Crystal record: GaAl2BN4 (Pm)

The starting structure is that of AlN (P6_3mc), with 1/4 of the Al replaced by Ga and 1/4 of the Al replaced by B in one ordered arrangement.

How was it computed?
Structure relaxed by PBE in our DFT code. Also run on that structure: G0W0@PBE (VASP). Relaxed separately: the machine-learned potential PET-OMat-S.

A machine-learned potential finds that this structure, once disturbed, distorts and gains at least 41 meV per atom. The G0W0@PBE gap is rough, as its k-mesh is coarse.

Where are the atoms?
data_GaAl2BN4
_symmetry_space_group_name_H-M 'Pm'
_symmetry_Int_Tables_number 6
_cell_length_a 4.859
_cell_length_b 3.02
_cell_length_c 5.271
_cell_angle_alpha 90
_cell_angle_beta 90.33
_cell_angle_gamma 90
loop_
_atom_site_label
_atom_site_fract_x
_atom_site_fract_y
_atom_site_fract_z
B1 0.9887 0 0.8462
N1 0.1114 0 0.1211
N2 0.5979 0.5 0.3348
N3 0.11 0.5 0.7011
N4 0.6659 0 0.8332
Al1 0.4989 0 0.1537
Al2 0.5082 0.5 0.6761
Ga1 0.9991 0.5 0.334

What does the calculation predict?
Property | Method and value
Band gap (eV) | PBE gives 3.18, G0W0@PBE gives 4.69
Formation energy (eV/atom) | PBE gives −0.893, PET-OMat-S gives −0.982
Volume per atom (Å³) | PBE gives 9.67, PET-OMat-S gives 9.66
Harmonic-mean electron mass (m_e) | PBE gives 0.315
Harmonic-mean hole mass (m_e) | PBE gives 0.61

In PBE the gap is direct; the valence edge is mainly N p; the conduction edge is mainly N s and Ga s.

What is known of its stability?
At 0 K, PBE finds it unstable, with imaginary vibration at the zone centre (down to 149i cm⁻¹).

Computing times, on virtual CPUs of a shared Intel Xeon (Granite Rapids) server
Method | k-points | One run
PBE (our DFT code) | 5×8×5 | 56 s on 1 CPU
r2SCAN (our DFT code) | 5×8×5 | 26 s on 1 CPU
HSE06@PBE (GPAW) | 3×5×3 | not given
G0W0@PBE (VASP) | 3×4×2 | not given
PET-OMat-S | n/a | under 1 s on 1 CPU
One run is the wall time to compute the 8-atom cell from scratch, at fixed geometry with those k-points, plus any analysis of its bands, orbitals and charges, which differs between methods.